Crystal record: KBaF3 (Pm-3m)

This crystal was modelled from LiBaF3 (Pm-3m) by replacing Li by K.

PBEsol: plane-wave DFT (Quantum ESPRESSO), gave the structure
G0W0@PBE: many-body GW (ABINIT), at the PBEsol geometry
PET-MAD-S 1.6: machine-learned potential, relaxed for itself
r2SCAN: meta-GGA DFT (GPAW), relaxed for itself

Computing times, on virtual CPUs of a shared Intel Xeon server
Method | k-points | One run
PBEsol (Quantum ESPRESSO) | 7×7×7 | not given
r2SCAN (GPAW) | 7×7×7 | 88 s on 2 CPUs
HSE06@PBE (GPAW) | 4×4×4 | 69 s on 2 CPUs
G0W0@PBE (ABINIT) | 3×3×3 | not given
PET-MAD-S 1.6 | n/a | under 1 s on 1 CPU
One run is the wall time to compute the 5-atom cell from scratch, at fixed geometry with those k-points, plus any analysis of its bands, orbitals and charges, which differs between methods.

A machine-learned potential finds that this structure, once disturbed, distorts and gains at least 392 meV per atom. The G0W0@PBE gap is rough, as its k-mesh is coarse.

The crystal is cubic (Pm-3m). Its primitive cell in POSCAR format:
KBaF3
1.0
3.2714 0 3.2714
3.2714 0 -3.2714
0 4.6264 0
K F Ba
1 3 1
Direct
0.5 0.5 0.5
0 0.5 0.5
0.5 0.5 0
0.5 0 0.5
0 0 0

K has 6 F at 2.31 Å.

At 0 K, PBEsol finds it unstable, with imaginary vibration at the zone centre (down to 168i cm⁻¹).

Band gap (eV): PBEsol gives 4.41, G0W0@PBE gives 7.56, r2SCAN gives 5.31
Formation energy (eV/atom): PBEsol gives −2.916, PET-MAD-S 1.6 gives −3.229, r2SCAN gives −3.166
Volume per atom (Å³): PBEsol gives 19.80, PET-MAD-S 1.6 gives 20.19, r2SCAN gives 20.09
Bulk modulus (GPa): PET-MAD-S 1.6 gives 48
Harmonic-mean electron mass (m_e): PBEsol gives 0.467, r2SCAN gives 0.650
Mean electronic permittivity: PBEsol gives 2.41
Highest TO phonon at Γ (cm⁻¹): PBEsol gives 472, PET-MAD-S 1.6 gives 484

In PBEsol the gap is direct; the valence edge is mainly F p.